Relaxed structures: ZrCo5

The crystal structure of ZrCo5 was changed from F-43m to Cmmm or P6/mmm. The composition was held, and the atoms and the lattice relaxed within each structure's symmetry.

ZrCo5 (F-43m), spin-polarized, relaxed in HSE06:
{"group": "F-43m", "cell": {"a": 6.846}, "sites": [["Co", "4c", 0.25, 0.25, 0.25], ["Co", "16e", 0.1274, 0.1274, 0.6274], ["Zr", "4a", 0, 0, 0]]}

ZrCo5 (F-43m), spin-polarized, relaxed in HSEsol (doubtful):
{"group": "F-43m", "cell": {"a": 6.733}, "sites": [["Co", "4d", 0.25, 0.25, 0.75], ["Co", "16e", 0.1264, 0.1264, 0.3736], ["Zr", "4a", 0, 0, 0]]}

ZrCo5 (Cmmm), spin-polarized, relaxed in r2SCAN (doubtful):
{"group": "Cmmm", "cell": {"a": 3.607, "b": 11.169, "c": 3.69}, "sites": [["Co", "2c", 0, 0.5, 0.5], ["Co", "4i", 0, 0.3196, 0], ["Co", "4j", 0, 0.1794, 0.5], ["Zr", "2a", 0, 0, 0]]}

ZrCo5 (P6/mmm), spin-polarized, relaxed in r2SCAN:
{"group": "P6/mmm", "cell": {"a": 4.754, "c": 3.955}, "sites": [["Co", "2c", "1/3", "2/3", 0], ["Co", "3g", 0, 0.5, 0.5], ["Zr", "1a", 0, 0, 0]]}

ZrCo5 (P6/mmm), spin-polarized, relaxed in HSE06 (doubtful):
{"group": "P6/mmm", "cell": {"a": 4.83, "c": 3.998}, "sites": [["Co", "2c", "1/3", "2/3", 0], ["Co", "3g", 0, 0.5, 0.5], ["Zr", "1a", 0, 0, 0]]}

ZrCo5 (P6/mmm), spin-polarized, relaxed in HSEsol (doubtful):
{"group": "P6/mmm", "cell": {"a": 4.772, "c": 3.945}, "sites": [["Co", "2c", "1/3", "2/3", 0], ["Co", "3g", 0, 0.5, 0.5], ["Zr", "1a", 0, 0, 0]]}
